KNaLi2Te2 (Pccm)

This crystal was built from KLiTe (P4/nmm) by making a 2 + 2 superlattice of K and Na (110) planes.

How was it computed?
PBEsol: plane-wave DFT (GPAW), gave the structure
HSE06: hybrid DFT (VASP), at the PBEsol geometry
MACE-MPA-0+D3(BJ): machine-learned potential, relaxed for itself
SCAN: meta-GGA DFT (VASP), at the PBEsol geometry

Computing times, on virtual CPUs of a shared server
Method | k-points | One run
PBEsol (GPAW) | 3×3×2 | 4.7 min on 4 CPUs
SCAN (VASP) | 3×3×2 | not given
HSE06 (VASP) | 2×2×1 | not given
MACE-MPA-0+D3(BJ) | n/a | under 1 s on 1 CPU
One run is the wall time to compute the 24-atom cell from scratch, at fixed geometry with those k-points, plus any analysis of its bands, orbitals and charges, which differs between methods.

Spin-orbit coupling is left out of the properties listed below, though the crystal holds Te.

Where are the atoms?
{"space_group": "Pccm (No. 49)", "abc_angstrom": [7.475, 13.067, 6.596], "angles": [90, 90, 90], "sites": [["Li", "4k", 0, 0.2606, 0.25], ["Li", "2e", 0, 0, 0.25], ["Li", "2g", 0, 0.5, 0.25], ["Na", "4q", 0.3447, 0.3797, 0], ["K", "4q", 0.662, 0.1278, 0], ["Te", "4q", 0.2251, 0.6172, 0], ["Te", "4q", 0.2013, 0.1323, 0]]}

What is known of its stability?
At 0 K, MACE-MPA-0+D3(BJ) finds no imaginary vibration in a supercell of 48 atoms.

What does the calculation predict?
Property | Method and value
Band gap (eV) | PBEsol gives 2.27, HSE06 gives 3.13, SCAN gives 2.99
Formation energy (eV/atom) | PBEsol gives −1.015, MACE-MPA-0+D3(BJ) gives −1.066
Volume per atom (Å³) | PBEsol gives 26.84, MACE-MPA-0+D3(BJ) gives 25.69
Bulk modulus (GPa) | MACE-MPA-0+D3(BJ) gives 27
Harmonic-mean electron mass (m_e) | PBEsol gives 0.231
Harmonic-mean hole mass (m_e) | PBEsol gives 0.54

In PBEsol the gap is direct in this ordered cell; the valence edge is mainly Te p; the conduction edge is mainly Te s and Na s.